Relaxed structures: Ba2BiTaO6

In Ba2BiTaO6, one Ba atom in 8 was replaced by Rb or Sr. All runs used one cell of 40 atoms, in which the atoms and the lattice relaxed.

Rb substituting for Ba in Ba2BiTaO6 (C2/m), 1 in 8, relaxed in r2SCAN:
40
Lattice="3.5308 6.0458 -4.9645 3.5308 -6.0458 -4.9645 -10.4683 0 0.0093" pbc="T T T"
O -1.245 0 -8.909
Ba 3.575 0 -8.653
O 1.208 -1.39 -8.513
O 1.208 1.39 -8.513
Ta 0.099 0 -7.49
O -0.757 -1.459 -6.542
O -0.757 1.459 -6.542
O 4.277 -1.714 -6.44
O 4.277 1.714 -6.44
Ba 1.781 -3.015 -6.197
Rb -3.432 0 -6.199
Ba 1.781 3.015 -6.197
O -3.834 -3.244 -6.054
O 1.581 0 -6.079
O -3.834 3.244 -6.054
Bi 3.515 0 -4.963
Bi -1.699 -3.044 -4.944
Bi -1.699 3.044 -4.944
O 0.276 -2.96 -3.888
O 0.276 2.96 -3.888
Ba -5.209 -3.006 -3.692
O -4.989 0 -3.654
Ba 0.023 0 -3.745
Ba -5.209 3.006 -3.692
O -7.725 -4.269 -3.544
O -7.79 -1.516 -3.543
O -7.79 1.516 -3.543
O -7.725 4.269 -3.544
O -2.525 -1.422 -3.359
O -2.525 1.422 -3.359
Ta 1.745 -2.985 -2.486
Ta 1.745 2.985 -2.486
Ta -3.46 0 -2.423
O 0.664 -1.525 -1.534
O 0.664 1.525 -1.534
O -4.439 -1.41 -1.319
Ba -6.92 0 -1.288
O -4.439 1.41 -1.319
O -2.021 0 -0.997
Bi 0.007 0 -0.042

Rb substituting for Ba in Ba2BiTaO6 (C2/m), 1 in 8, relaxed in PBEsol:
40
Lattice="3.5043 6.0062 -4.9479 3.5043 -6.0062 -4.9479 -10.39 0 0.0093" pbc="T T T"
O -1.235 0 -8.904
Ba 3.532 0 -8.621
O 1.208 -1.382 -8.441
O 1.208 1.382 -8.441
Ta 0.092 0 -7.452
O 4.202 -1.676 -6.467
O -0.816 -1.462 -6.53
O -0.816 1.462 -6.53
O 4.202 1.676 -6.467
Ba 1.774 -2.995 -6.186
Rb -3.409 0 -6.187
Ba 1.774 2.995 -6.186
O -3.822 -3.184 -5.98
O 1.502 0 -6.002
O -3.822 3.184 -5.98
Bi 3.508 0 -4.955
Bi -1.697 -2.999 -4.933
Bi -1.697 2.999 -4.933
O 0.324 -2.934 -3.924
O 0.324 2.934 -3.924
Ba -5.18 -2.983 -3.664
O -4.902 0 -3.721
Ba 0.029 0 -3.705
Ba -5.18 2.983 -3.664
O -7.624 -4.264 -3.517
O -7.665 -1.522 -3.48
O -7.665 1.522 -3.48
O -7.624 4.264 -3.517
O -2.443 -1.414 -3.339
O -2.443 1.414 -3.339
Ta 1.733 -2.968 -2.479
Ta 1.733 2.968 -2.479
Ta -3.435 0 -2.419
O 0.644 -1.534 -1.551
O 0.644 1.534 -1.551
O -4.45 -1.408 -1.379
O -4.45 1.408 -1.379
Ba -6.872 0 -1.284
O -2.053 0 -0.957
Bi 0.005 0 -0.008

Sr substituting for Ba in Ba2BiTaO6 (C2/m), 1 in 8, relaxed in r2SCAN:
40
Lattice="3.531 6.0434 -4.9972 3.531 -6.0434 -4.9972 -10.4377 0 0.0314" pbc="T T T"
Bi -3.397 0 -9.904
O -1.376 0 -8.881
Ba 3.522 0 -8.739
O -4.104 -1.509 -8.388
O 0.986 -1.424 -8.381
O 0.986 1.424 -8.381
O -4.104 1.509 -8.388
Ta -5.113 -2.987 -7.458
Ta -5.113 2.987 -7.458
Ta 0.058 0 -7.428
O 4.171 -1.545 -6.556
O 4.171 1.545 -6.556
O -1.077 -1.369 -6.428
O -1.077 1.369 -6.428
Ba 1.819 -3.028 -6.28
Sr -3.349 0 -6.342
Ba 1.819 3.028 -6.28
O -3.766 -2.778 -5.956
O 1.389 0 -5.995
O -3.766 2.778 -5.956
Bi -1.736 -2.931 -5.002
Bi -6.773 0 -5.027
Bi -1.736 2.931 -5.002
O -4.661 0 -4.199
O 0.473 -3.014 -3.94
O 0.473 3.014 -3.94
Ba -5.188 -3.076 -3.717
Ba 0.08 0 -3.672
Ba -5.188 3.076 -3.717
O -2.298 -1.419 -3.49
O -2.298 1.419 -3.49
O -7.545 -1.702 -3.313
O -7.545 1.702 -3.313
Ta -3.479 0 -2.558
O -4.544 -1.388 -1.72
O -4.544 1.388 -1.72
O 0.817 -1.711 -1.439
O 0.817 1.711 -1.439
Ba -6.953 0 -1.237
O -2.176 0 -1.073

Sr substituting for Ba in Ba2BiTaO6 (C2/m), 1 in 8, relaxed in PBEsol:
40
Lattice="3.4941 5.996 -4.9723 3.4941 -5.996 -4.9723 -10.3547 0 0.0127" pbc="T T T"
Bi -3.381 0 -9.899
O -1.299 0 -8.929
Ba 3.486 0 -8.666
O -4.03 -1.521 -8.309
O 1.044 -1.418 -8.344
O 1.044 1.418 -8.344
O -4.03 1.521 -8.309
Ta -5.095 -2.971 -7.438
Ta 0.042 0 -7.419
Ta -5.095 2.971 -7.438
O 4.123 -1.569 -6.533
O -1.103 -1.363 -6.472
O -1.103 1.363 -6.472
O 4.123 1.569 -6.533
Ba 1.801 -3.003 -6.262
Sr -3.337 0 -6.315
Ba 1.801 3.003 -6.262
O -3.78 -2.885 -5.92
O 1.356 0 -5.949
O -3.78 2.885 -5.92
Bi -1.707 -2.958 -4.981
Bi -6.782 0 -4.981
Bi -1.707 2.958 -4.981
O -4.63 0 -4.157
O 0.474 -3.02 -3.97
O 0.474 3.02 -3.97
Ba -5.158 -3.037 -3.691
Ba 0.05 0 -3.66
Ba -5.158 3.037 -3.691
O -7.498 -1.648 -3.356
O -2.292 -1.41 -3.429
O -2.292 1.41 -3.429
O -7.498 1.648 -3.356
Ta -3.442 0 -2.536
O -4.536 -1.388 -1.673
O -4.536 1.388 -1.673
O 0.73 -1.642 -1.504
O 0.73 1.642 -1.504
Ba -6.899 0 -1.265
O -2.161 0 -1.016
